Relaxed structures: ZrTiGe2Si2

In ZrTiGe2Si2, a fraction x of the Ti atoms was replaced by Hf. Every composition used one cell of 12 atoms with 2 of these sites, and the atoms and the lattice relaxed.

Zr2HfTiGe4Si4 (C2), relaxed in PBEsol (VASP):
{"group": "C2", "cell": {"a": 8.923, "b": 8.632, "c": 5.066, "beta": 90.03}, "sites": [["Ge", "2a", 0, 0.1617, 0], ["Ge", "2b", 0, 0.6567, 0.5], ["Ge", "4c", 0.2452, 0.4109, 0.2457], ["Hf", "2b", 0, 0.0011, 0.5], ["Si", "2a", 0, 0.8363, 0], ["Si", "2b", 0, 0.3424, 0.5], ["Si", "4c", 0.245, 0.5881, 0.7542], ["Ti", "2a", 0, 0.5015, 0], ["Zr", "4c", 0.2499, 0.2511, 0.7486]]}

ZrHfGe2Si2 (C2), relaxed in r2SCAN (VASP):
{"group": "C2", "cell": {"a": 5.149, "b": 8.788, "c": 5.195, "beta": 119.7}, "sites": [["Ge", "2a", 0, 0.1567, 0], ["Ge", "2b", 0, 0.9062, 0.5], ["Hf", "2b", 0, 0.2511, 0.5], ["Si", "2a", 0, 0.8423, 0], ["Si", "2b", 0, 0.5927, 0.5], ["Zr", "2a", 0, 0.501, 0]]}

ZrHfGe2Si2 (C2), relaxed in PBEsol (VASP):
{"group": "C2", "cell": {"a": 5.112, "b": 8.696, "c": 5.176, "beta": 119.58}, "sites": [["Ge", "2a", 0, 0.1584, 0], ["Ge", "2b", 0, 0.908, 0.5], ["Hf", "2b", 0, 0.2511, 0.5], ["Si", "2a", 0, 0.8406, 0], ["Si", "2b", 0, 0.5908, 0.5], ["Zr", "2a", 0, 0.5011, 0]]}
